Computed properties of AgInCl3Br (P1)

This crystal was built from AgGaCl3Br (P1) by replacing Ga by In.

How was it computed?
r2SCAN: meta-GGA DFT (our DFT code), gave the structure
G0W0@HSE06: many-body GW (VASP), at the r2SCAN geometry
PBEsol: plane-wave DFT (our DFT code), relaxed for itself

Computing times, on virtual CPUs of a shared AMD EPYC server
Method | k-points | One run
r2SCAN (our DFT code) | 5×5×5 | 82 s on 1 CPU
PBEsol (our DFT code) | 5×5×5 | 48 s on 1 CPU
r2SCAN+D3(BJ)-ATM (our DFT code) | 5×5×5 | 56 s on 1 CPU
mTASK (VASP) | 5×5×5 | not given
HSE06 (our DFT code) | 3×3×3 | 46 s on 1 CPU
HISS+SOC (our DFT code) | 3×3×3 | 3 min on 2 CPUs
G0W0@HSE06 (VASP) | 2×2×2 | not given
evGW0@r2SCAN (VASP) | 2×2×2 | not given
G0W0+BSE (VASP) | 5×5×5 | not given
One run is the wall time to compute the 6-atom cell from scratch, at fixed geometry with those k-points, plus any analysis of its bands, orbitals and charges, which differs between methods. The time of a method with +BSE in its name includes its semilocal bands and screening, but not the run whose gap it borrows.

The G0W0@HSE06 gap is rough, as its basis and k-mesh aren't fully converged. The formation energy's elemental references include the Br2 molecule.

Where are the atoms?
The crystal is triclinic (P1). Its primitive cell in JSON:
{"lattice_angstrom": [[0.1041, 0.0227, -5.7275], [-5.7797, -0.0384, 0.0047], [2.8172, 5.7458, 2.766]], "species": ["Cl", "Cl", "Cl", "In", "Br", "Ag"], "fractional": [[0.1323, 0.6161, 0.7367], [0.3799, 0.4015, 0.2578], [0.8752, 0.8451, 0.2551], [0.2472, 0.7498, 0.4969], [0.6038, 0.1505, 0.7444], [0.9961, 0.0015, 0.9995]]}

What is known of its stability?
At 0 K, r2SCAN finds no imaginary vibration at the zone centre, though PBEsol finds a vibration that is very soft or unstable.

What does the calculation predict?
Method | Band gap (eV) | Formation energy (eV/atom) | Volume per atom (Å³) | Mean static permittivity
r2SCAN | 2.88 | −1.041 | 31.66 | 5.6
G0W0@HSE06 | 5.20 | n/a | n/a | n/a
PBEsol | 2.34 | −0.849 | 31.34 | n/a

In r2SCAN the gap is direct; the valence edge is mainly Ag d, Cl p and Br p. The self-consistent evGW0@r2SCAN in the program VASP gives a band gap of 5.15 eV. Local-orbital LDA in the program CP2K disagrees on the volume per atom, giving 27.07 Å³. Excitons were added by the Bethe-Salpeter equation (G0W0+BSE, in VASP), on r2SCAN bands moved rigidly to the gap of G0W0@HSE06. In tests, such excitons' binding energies lay 10 to 90% above those of published calculations. The ions are held still. In a polar crystal their screening weakens the real binding, at times severalfold if it is well under 1 eV. The equation's k-mesh and limited bands can put its refractive index 5% off, or 10% near the absorption edge. Too narrow a borrowed gap puts the excitons too low by as much, and an index too high. In G0W0+BSE, the lowest direct exciton's binding energy is 0.82 eV, the lowest bright exciton's energy is 4.38 eV and the mean refractive index at 589 nm is 1.78. The binding energy counts from the smallest direct gap, and that exciton is bright.